Tetragonal La2VWN4 from first principles

This crystal was built from LaMoN2 (P4/mmm) by replacing Mo by W, then making a 1 + 1 superlattice of W and V (110) planes (on the ordered crystal's own axes).

Method
Structure relaxed by r2SCAN in our DFT code. Relaxed separately: the hybrid HSE06 (our DFT code), PBEsol (our DFT code) and the machine-learned potential PET-OMat-S.

Computing times, on virtual CPUs of a shared AMD EPYC server
Method | k-points | One run
r2SCAN (our DFT code) | 11×7×7 | 62 s on 1 CPU
r2SCAN (VASP) | 11×7×7 | not given
PBEsol (our DFT code) | 11×7×7 | 31 s on 1 CPU
MGGAC (VASP) | 11×7×7 | not given
r2SCAN+rVV10 (VASP) | 11×7×7 | not given
HSE06 (our DFT code) | 10×7×7 | 93 s on 6 CPUs
HISS (our DFT code) | 10×7×7 | 2.2 min on 6 CPUs
PET-OMat-S | n/a | under 1 s on 1 CPU
PBEsol+DMFT (w2dynamics) | 10×6×6 | not given
One run is the wall time to compute the 8-atom cell from scratch, at fixed geometry with those k-points, plus any analysis of its bands, orbitals and charges, which differs between methods. DMFT's k-points and times are for primitive cells, which can have fewer atoms, and one run covers its bands and all the iterations of its loop.

HSE06 tends to make a metal's bands too wide and its moments too large, so a GGA is often nearer to measurement. The density of states is a broadened average over interpolated bands, and can be 20% or more from the value at the Fermi level itself.

Structure
Tetragonal, P4/mmm (No. 123), with a = 5.640 Å, c = 3.523 Å
N 4k (0.252, 0.252, 1/2)
V 1d (1/2, 1/2, 1/2)
W 1b (0, 0, 1/2)
La 2f (0, 1/2, 0)

Properties
Property | r2SCAN | HSE06 | PBEsol | PET-OMat-S
Formation energy (eV/atom) | −1.275 | −1.129 | −1.234 | −1.152
Volume per atom (Å³) | 14.01 | 13.78 | 13.61 | 14.11
Bulk modulus (GPa) | n/a | n/a | 195 | 169
Density of states within 0.4 eV of E_F (states/eV per atom) | 0.35 | 0.29 | 0.35 | n/a
Shear modulus (GPa) | n/a | n/a | 131 | 120
Debye temperature from elasticity (K) | n/a | n/a | 537 | 516

It has no band gap in r2SCAN, and the states at the Fermi level are mainly V d and W d. It has none in HSE06 or HISS either. LDA in the program GPAW has no result, as it didn't converge within the allowed steps. Dynamical mean-field theory (PBEsol+DMFT in w2dynamics; U = 5.8 eV and J = 0.64 eV on V d; a static U of 6 eV on N p; no 4f states) describes the paramagnet at 600 K. Such results depend on U and J, and some true Mott insulators stay metals. The paramagnet is a Fermi liquid. It has a mass enhancement of 1.2 and no large unscreened d moment.

Stability
At 0 K, PBEsol finds no imaginary vibration at the zone centre, though PET-OMat-S finds a vibration that is very soft or unstable.